Relaxed structures: CuAlSeTe

In CuAlSeTe, a fraction x of the Cu atoms was replaced by Ag. Every composition used one cell of 8 atoms with 2 of these sites, and the atoms and the lattice relaxed.

CuAlSeTe (Cc), relaxed in LDA (GPAW):
{"group": "Cc", "cell": {"a": 8.083, "b": 8.081, "c": 6.944, "beta": 124.91}, "sites": [["Al", "4a", 0.4756, 0.1129, 0.0005], ["Cu", "4a", 0.0005, 0.1371, 0.9999], ["Se", "4a", 0.3589, 0.1279, 0.2507], ["Te", "4a", 0.3679, 0.3808, 0.7497]]}

CuAlSeTe (Cc), relaxed in SG4 (VASP):
{"group": "Cc", "cell": {"a": 8.157, "b": 8.156, "c": 6.987, "beta": 124.88}, "sites": [["Al", "4a", 0.4753, 0.1132, 0.0006], ["Cu", "4a", 0.0016, 0.1383, 0.9997], ["Se", "4a", 0.3594, 0.1266, 0.2509], ["Te", "4a", 0.3666, 0.3803, 0.7495]]}

CuAlSeTe (Cc), relaxed in r2SCAN+SOC (our DFT code):
{"group": "Cc", "cell": {"a": 8.225, "b": 8.225, "c": 7.037, "beta": 124.96}, "sites": [["Al", "4a", 0.4757, 0.113, 0.0006], ["Cu", "4a", 0.0005, 0.1373, 0.9997], ["Se", "4a", 0.3618, 0.1244, 0.2507], ["Te", "4a", 0.3648, 0.3781, 0.7498]]}

CuAgAl2Se2Te2 (P1), relaxed in PBEsol (our DFT code):
8
Lattice="4.1787 -4.1793 0.0015 4.1837 4.1844 0.0324 -4.0891 0.019 5.7771" pbc="T T T"
Ag 4.163 -3.015 0.008
Te 0.106 -1.109 1.502
Se 4.344 -0.933 1.544
Al 2.33 -0.943 2.898
Cu 2.137 3.054 2.919
Te -1.842 1.01 4.285
Se 2.172 1.06 4.271
Al 0.296 0.969 5.795

CuAgAl2Se2Te2 (P1), relaxed in LDA (GPAW):
8
Lattice="4.1317 -4.1316 0.0001 4.1357 4.1356 0.0263 -4.0476 0.0163 5.7389" pbc="T T T"
Ag 4.125 -2.995 0.005
Te 0.093 -1.092 1.493
Se 4.296 -0.935 1.525
Al 2.301 -0.929 2.876
Cu 2.112 3.027 2.895
Se 2.151 1.058 4.24
Te -1.834 0.994 4.255
Al 0.288 0.952 5.752

CuAgAl2Se2Te2 (P1), relaxed in SG4 (VASP):
8
Lattice="4.1774 -4.1788 0.0043 4.1832 4.1845 0.038 -4.0823 0.0207 5.7545" pbc="T T T"
Ag 4.153 -3.005 0.012
Te 0.113 -1.107 1.493
Se 4.346 -0.928 1.545
Al 2.333 -0.945 2.89
Cu 2.142 3.053 2.914
Te -1.837 1.01 4.272
Se 2.175 1.055 4.258
Al 0.302 0.97 5.777

CuAgAl2Se2Te2 (P1), relaxed in r2SCAN+SOC (our DFT code):
8
Lattice="4.2216 -4.2242 0.0027 4.2298 4.2325 0.0412 -4.1257 0.0229 5.7798" pbc="T T T"
Ag 4.199 -3.041 0.01
Te 0.135 -1.142 1.498
Se 4.373 -0.912 1.557
Al 2.357 -0.952 2.903
Cu 2.178 3.096 2.93
Te -1.836 1.042 4.29
Se 2.172 1.046 4.275
Al 0.301 0.984 5.804

AgAlSeTe (Cc), relaxed in HSE06 (our DFT code):
{"group": "Cc", "cell": {"a": 8.765, "b": 8.772, "c": 7.133, "beta": 126.09}, "sites": [["Ag", "4a", 0.0003, 0.1341, 0.9994], ["Al", "4a", 0.4783, 0.1139, 0.0007], ["Se", "4a", 0.3778, 0.1064, 0.2509], ["Te", "4a", 0.3466, 0.3619, 0.7498]]}

AgAlSeTe (Cc), relaxed in PBEsol (our DFT code):
{"group": "Cc", "cell": {"a": 8.615, "b": 8.618, "c": 7.118, "beta": 125.66}, "sites": [["Ag", "4a", 0.0007, 0.1349, 0.9995], ["Al", "4a", 0.4776, 0.1137, 0.0007], ["Se", "4a", 0.3737, 0.1111, 0.251], ["Te", "4a", 0.3509, 0.3659, 0.7496]]}

AgAlSeTe (Cc), relaxed in LDA (GPAW):
{"group": "Cc", "cell": {"a": 8.498, "b": 8.498, "c": 7.071, "beta": 125.51}, "sites": [["Ag", "4a", 0.0001, 0.1337, 0.9996], ["Al", "4a", 0.4775, 0.1132, 0.0007], ["Se", "4a", 0.3729, 0.1129, 0.2511], ["Te", "4a", 0.3524, 0.3667, 0.7494]]}

AgAlSeTe (Cc), relaxed in r2SCAN+SOC (our DFT code):
{"group": "Cc", "cell": {"a": 8.746, "b": 8.755, "c": 7.125, "beta": 126.07}, "sites": [["Ag", "4a", 0.0004, 0.1348, 0.9992], ["Al", "4a", 0.478, 0.1138, 0.0008], ["Se", "4a", 0.3769, 0.107, 0.2508], ["Te", "4a", 0.3476, 0.3629, 0.75]]}
